Relaxed structures: MgYNi4

One point defect at a time was put into MgYNi4: Mg vacancy; Ni-on-Y antisite. The perfect cell has 24 atoms. Its lattice was held, and the atoms relaxed.

MgYNi4 (F-43m), relaxed in rVV10 (our DFT code):
{"group": "F-43m", "cell": {"a": 7.037}, "sites": [["Mg", "4d", 0.25, 0.25, 0.75], ["Ni", "16e", 0.1238, 0.1238, 0.3762], ["Y", "4a", 0, 0, 0]]}

MgYNi4 (F-43m), relaxed in r2SCAN+rVV10 (our DFT code):
{"group": "F-43m", "cell": {"a": 6.917}, "sites": [["Mg", "4d", 0.25, 0.25, 0.75], ["Ni", "16e", 0.1236, 0.1236, 0.3764], ["Y", "4a", 0, 0, 0]]}

A neutral Mg vacancy in MgYNi4 (F-43m), 24-atom cell, relaxed in r2SCAN (our DFT code):
{"group": "P-43m", "cell": {"a": 6.941}, "sites": [["Mg", "3d", 0, 0, 0.5], ["Ni", "4e", 0.1236, 0.1236, 0.1236], ["Ni", "12i", 0.1153, 0.3668, 0.3668], ["Y", "4e", 0.2733, 0.2733, 0.7267]]}

A neutral Mg vacancy in MgYNi4 (F-43m), 24-atom cell, relaxed in PBEsol (VASP):
{"group": "P-43m", "cell": {"a": 6.904}, "sites": [["Mg", "3d", 0, 0, 0.5], ["Ni", "4e", 0.1237, 0.1237, 0.1237], ["Ni", "12i", 0.1161, 0.3677, 0.3677], ["Y", "4e", 0.2724, 0.2724, 0.7276]]}

A neutral Mg vacancy in MgYNi4 (F-43m), 24-atom cell, relaxed in rVV10 (our DFT code):
{"group": "P-43m", "cell": {"a": 7.037}, "sites": [["Mg", "3d", 0, 0, 0.5], ["Ni", "4e", 0.1238, 0.1238, 0.1238], ["Ni", "12i", 0.1165, 0.3679, 0.3679], ["Y", "4e", 0.2705, 0.2705, 0.7295]]}

A neutral Mg vacancy in MgYNi4 (F-43m), 24-atom cell, relaxed in r2SCAN+rVV10 (our DFT code):
{"group": "P-43m", "cell": {"a": 6.917}, "sites": [["Mg", "3d", 0, 0, 0.5], ["Ni", "4e", 0.1237, 0.1237, 0.1237], ["Ni", "12i", 0.1156, 0.367, 0.367], ["Y", "4e", 0.2731, 0.2731, 0.7269]]}

A neutral Ni-on-Y antisite in MgYNi4 (F-43m), 24-atom cell, relaxed in r2SCAN (our DFT code):
{"group": "P-43m", "cell": {"a": 6.941}, "sites": [["Mg", "4e", 0.2275, 0.2275, 0.7725], ["Ni", "1a", 0, 0, 0], ["Ni", "4e", 0.376, 0.376, 0.376], ["Ni", "12i", 0.1218, 0.1218, 0.3697], ["Y", "3c", 0, 0.5, 0.5]]}

A neutral Ni-on-Y antisite in MgYNi4 (F-43m), 24-atom cell, relaxed in PBEsol (VASP):
{"group": "P-43m", "cell": {"a": 6.904}, "sites": [["Mg", "4e", 0.2288, 0.2288, 0.7712], ["Ni", "1a", 0, 0, 0], ["Ni", "4e", 0.3757, 0.3757, 0.3757], ["Ni", "12i", 0.1223, 0.1223, 0.3705], ["Y", "3c", 0, 0.5, 0.5]]}

A neutral Ni-on-Y antisite in MgYNi4 (F-43m), 24-atom cell, relaxed in rVV10 (our DFT code):
{"group": "P-43m", "cell": {"a": 7.037}, "sites": [["Mg", "4e", 0.2267, 0.2267, 0.7733], ["Ni", "1a", 0, 0, 0], ["Ni", "4e", 0.3758, 0.3758, 0.3758], ["Ni", "12i", 0.1224, 0.1224, 0.371], ["Y", "3c", 0, 0.5, 0.5]]}

A neutral Ni-on-Y antisite in MgYNi4 (F-43m), 24-atom cell, relaxed in r2SCAN+rVV10 (our DFT code):
{"group": "P-43m", "cell": {"a": 6.917}, "sites": [["Mg", "4e", 0.2282, 0.2282, 0.7718], ["Ni", "1a", 0, 0, 0], ["Ni", "4e", 0.3759, 0.3759, 0.3759], ["Ni", "12i", 0.1217, 0.1217, 0.3696], ["Y", "3c", 0, 0.5, 0.5]]}
